Crystal record: MgFe4Sn6 (I-42m)

The starting structure is a calculated one from the Open Quantum Materials Database.

Method
Our DFT code relaxed the cell in r2SCAN, with our DFT code's soft PAW datasets, plane waves to 500 eV, Gaussian smearing of 0.1 eV. That geometry also served for the hybrid HSE06 (our DFT code).

Computing times, on virtual CPUs of a shared AMD EPYC server
Method | k-points | One run
r2SCAN (our DFT code) | 6×6×6 | 1.7 min on 2 CPUs
r2SCAN (VASP) | 6×6×6 | not given
r2SCAN+rVV10 (our DFT code) | 6×6×6 | 83 s on 2 CPUs
HSE06 (our DFT code) | 6×6×6 | 2.3 min on 16 CPUs
HISS (our DFT code) | 6×6×6 | 3.7 min on 16 CPUs
PBEsol+DMFT (w2dynamics) | 6×6×6 | not given
One run is the wall time to compute the 11-atom cell from scratch, at fixed geometry with those k-points, plus any analysis of its bands, orbitals and charges, which differs between methods. DMFT's k-points and times are for primitive cells, which can have fewer atoms, and one run covers its bands and all the iterations of its loop.

r2SCAN tends to overstate a metal's moments. HSE06 tends to make a metal's bands too wide and its moments too large, so a GGA is often nearer to measurement. The density of states is a broadened average over interpolated bands, and can be 20% or more from the value at the Fermi level itself. Bulk MgFe4Sn6 was computed with parallel spins. At its relaxed geometry under PBEsol, one antiparallel start ends within 15 meV per magnetic atom, so the true order is left open. That test may not hold for r2SCAN, which finds much larger moments.

Properties
Method | Formation energy (eV/atom) | Spin moment per atom (μB) | Volume per atom (Å³) | Density of states within 0.4 eV of E_F (states/eV per atom)
r2SCAN | 0.149 | 0.77 | 20.10 | 0.56
HSE06 | n/a | 0.92 | n/a | 0.34

It has no band gap in r2SCAN. It has none in HSE06 or HISS either. PBEsol in our DFT code disagrees on the spin moment per atom, giving 0.18 μB. The machine-learned potential SevenNet-0 disagrees on the formation energy, giving −0.087 eV/atom. Dynamical mean-field theory (PBEsol+DMFT in w2dynamics; U = 6.6 eV and J = 0.82 eV on Fe d) describes the paramagnet at 600 K. Such results depend on U and J. The paramagnet is a metal whose quasiparticles are damped, so its mass enhancement is rough. It has a mass enhancement of 3.1 and unscreened d moments of up to 1.2 μB.

Stability
At 0 K, PBEsol in our DFT code finds it unstable, with imaginary vibration at the zone centre (down to 119i cm⁻¹). In r2SCAN it is unstable against its elements.

Structure
The crystal is tetragonal (I-42m). Its primitive cell in JSON:
{"lattice_angstrom": [[-3.4055, 3.4055, 4.7651], [3.4055, -3.4055, 4.7651], [3.4055, 3.4055, -4.7651]], "species": ["Mg", "Fe", "Fe", "Fe", "Fe", "Sn", "Sn", "Sn", "Sn", "Sn", "Sn"], "fractional": [[0.0, 0.0, 0.0], [0.2824, 0.6016, 0.0], [0.3984, 0.3984, 0.6808], [0.6016, 0.2824, 0.0], [0.7176, 0.7176, 0.3192], [0.0, 0.5, 0.5], [0.5, 0.0, 0.5], [0.5585, 0.897, 0.0], [0.103, 0.103, 0.6615], [0.897, 0.5585, 0.0], [0.4415, 0.4415, 0.3385]]}